Relaxed structures: SnZnSSe

In SnZnSSe, every Sn atom was replaced by Ge, Cd or Pb. Each began in the structure of SnZnSSe, and the atoms and the lattice relaxed within its symmetry.

SnZnSSe (P-6m2), unstable to distortion according to a learned potential, relaxed in rev-vdW-DF2 (VASP):
{"group": "P-6m2", "cell": {"a": 3.883, "c": 17.765}, "sites": [["S", "2g", 0, 0, 0.39], ["Se", "2h", "1/3", "2/3", 0.2084], ["Sn", "2g", 0, 0, 0.1198], ["Zn", "2h", "1/3", "2/3", 0.3764]]}

GeZnSSe (P-6m2), unstable to distortion according to a learned potential, relaxed in rev-vdW-DF2 (VASP):
{"group": "P-6m2", "cell": {"a": 3.815, "c": 16.923}, "sites": [["Ge", "2g", 0, 0, 0.1095], ["S", "2g", 0, 0, 0.3866], ["Se", "2h", "1/3", "2/3", 0.1919], ["Zn", "2h", "1/3", "2/3", 0.3667]]}

CdZnSSe (P-6m2), unstable to distortion according to a learned potential, relaxed in rev-vdW-DF2 (VASP):
{"group": "P-6m2", "cell": {"a": 4.109, "c": 14.757}, "sites": [["Cd", "2g", 0, 0, 0.1027], ["S", "2g", 0, 0, 0.3675], ["Se", "2h", "1/3", "2/3", 0.1616], ["Zn", "2h", "1/3", "2/3", 0.3541]]}

PbZnSSe (P-6m2), unstable to distortion according to a learned potential, relaxed in rev-vdW-DF2 (VASP):
{"group": "P-6m2", "cell": {"a": 3.927, "c": 17.59}, "sites": [["Pb", "2g", 0, 0, 0.1161], ["S", "2g", 0, 0, 0.3887], ["Se", "2h", "1/3", "2/3", 0.2086], ["Zn", "2h", "1/3", "2/3", 0.3758]]}

PbZnSSe (P-6m2), held on the lattice of SnZnSSe, relaxed in rev-vdW-DF2 (VASP):
{"group": "P-6m2", "cell": {"a": 3.883, "c": 17.765}, "sites": [["Pb", "2g", 0, 0, 0.1161], ["S", "2g", 0, 0, 0.3898], ["Se", "2h", "1/3", "2/3", 0.2089], ["Zn", "2h", "1/3", "2/3", 0.3746]]}
